Computed properties of Au2Ni2SnSb (I4mm)

Au2Ni2SnSb was derived from Au2Cu2SnBi (I4mm; itself made from CuAuSn by substitution) by replacing Bi by Sb, then replacing Cu by Ni.

Method
We optimised the atoms and lattice with plane-wave r2SCAN in our DFT code, keeping the symmetry. For comparison we relaxed it with PBEsol (our DFT code), the machine-learned potential SevenNet-l3i5 and SOGGA11 (VASP).

Computing times, on virtual CPUs of a shared Intel Xeon server
Method | k-points | One run
r2SCAN (our DFT code) | 9×9×9 | 2.1 min on 1 CPU
PBEsol (our DFT code) | 9×9×9 | 1.9 min on 1 CPU
SOGGA11 (VASP) | 9×9×9 | not given
LAK (VASP) | 9×9×9 | not given
SevenNet-l3i5 | n/a | under 1 s on 1 CPU
PBEsol+DMFT (w2dynamics) | 10×10×10 | not given
One run is the wall time to compute the 6-atom cell from scratch, at fixed geometry with those k-points, plus any analysis of its bands, orbitals and charges, which differs between methods. DMFT's k-points and times are for primitive cells, which can have fewer atoms, and one run covers its bands and all the iterations of its loop.

The properties listed below are for a state with no moment on Ni. SOGGA11 is a GGA of the Minnesota family, which keeps the gradient expansion to second order and was otherwise fitted to molecules. The density of states is a broadened average over interpolated bands, and can be 20% or more from the value at the Fermi level itself.

Structure
The crystal is tetragonal (I4mm). Its primitive cell in fractional coordinates:
a, b, c = 4.138, 4.138, 6.813 Å; α, β, γ = 107.68°, 72.32°, 90°
Ni 0.0008 0.4992 0.9983
Ni 0.5008 0.9992 0.9983
Sn 0.3588 0.6412 0.2824
Au 0.8654 0.1346 0.2693
Au 0.136 0.864 0.7279
Sb 0.6382 0.3618 0.7237

Properties
Property | Method and value
Formation energy (eV/atom) | r2SCAN gives −0.052, PBEsol gives −0.121, SevenNet-l3i5 gives −0.112, SOGGA11 gives −0.193
Volume per atom (Å³) | r2SCAN gives 17.56, PBEsol gives 17.19, SevenNet-l3i5 gives 17.93, SOGGA11 gives 18.07
Bulk modulus (GPa) | PBEsol gives 123, SevenNet-l3i5 gives 113
Density of states at E_F (states/eV per atom) | r2SCAN gives 0.62, PBEsol gives 0.65, SOGGA11 gives 0.73
Shear modulus (GPa) | PBEsol gives 30, SevenNet-l3i5 gives 28
Debye temperature from elasticity (K) | PBEsol gives 206, SevenNet-l3i5 gives 200

It has no band gap in r2SCAN. Dynamical mean-field theory (PBEsol+DMFT in w2dynamics; U = 8.5 eV and J = 0.93 eV on Ni d; a static U of 2 eV on Sb p) describes the paramagnet at 600 K. Such results depend on U and J, and some true Mott insulators stay metals. The paramagnet is a Fermi liquid. It has a mass enhancement of 1.4 and no large unscreened d moment.

Stability
At 0 K, r2SCAN finds no imaginary vibration at the zone centre.